Relaxed structures: LaMn2Si2

In LaMn2Si2, every Mn atom was replaced by Fe or Pd. Each began in the structure of LaMn2Si2, and the atoms and the lattice relaxed within its symmetry.

LaMn2Si2 (I4/mmm), spin-polarized, relaxed in PBE (VASP):
{"group": "I4/mmm", "cell": {"a": 4.01, "c": 10.631}, "sites": [["La", "2a", 0, 0, 0], ["Mn", "4d", 0, 0.5, 0.25], ["Si", "4e", 0, 0, 0.3715]]}

LaMn2Si2 (I4/mmm), spin-polarized, relaxed in RPBE (GPAW):
{"group": "I4/mmm", "cell": {"a": 4.044, "c": 10.761}, "sites": [["La", "2a", 0, 0, 0], ["Mn", "4d", 0, 0.5, 0.25], ["Si", "4e", 0, 0, 0.3722]]}

LaFe2Si2 (I4/mmm), relaxed in RPBE (GPAW):
{"group": "I4/mmm", "cell": {"a": 4.087, "c": 10.038}, "sites": [["Fe", "4d", 0, 0.5, 0.25], ["La", "2a", 0, 0, 0], ["Si", "4e", 0, 0, 0.3567]]}

LaPd2Si2 (I4/mmm), relaxed in PBE (VASP):
{"group": "I4/mmm", "cell": {"a": 4.304, "c": 9.974}, "sites": [["La", "2a", 0, 0, 0], ["Pd", "4d", 0, 0.5, 0.25], ["Si", "4e", 0, 0, 0.3791]]}

LaPd2Si2 (I4/mmm), relaxed in RPBE (GPAW):
{"group": "I4/mmm", "cell": {"a": 4.341, "c": 10.054}, "sites": [["La", "2a", 0, 0, 0], ["Pd", "4d", 0, 0.5, 0.25], ["Si", "4e", 0, 0, 0.3793]]}

LaPd2Si2 (I4/mmm), held on the lattice of LaMn2Si2, relaxed in PBE (VASP):
{"group": "I4/mmm", "cell": {"a": 4.01, "c": 10.631}, "sites": [["La", "2a", 0, 0, 0], ["Pd", "4d", 0, 0.5, 0.25], ["Si", "4e", 0, 0, 0.3861]]}

LaPd2Si2 (I4/mmm), held on the lattice of LaMn2Si2, relaxed in RPBE (GPAW):
{"group": "I4/mmm", "cell": {"a": 4.044, "c": 10.763}, "sites": [["La", "2a", 0, 0, 0], ["Pd", "4d", 0, 0.5, 0.25], ["Si", "4e", 0, 0, 0.3863]]}
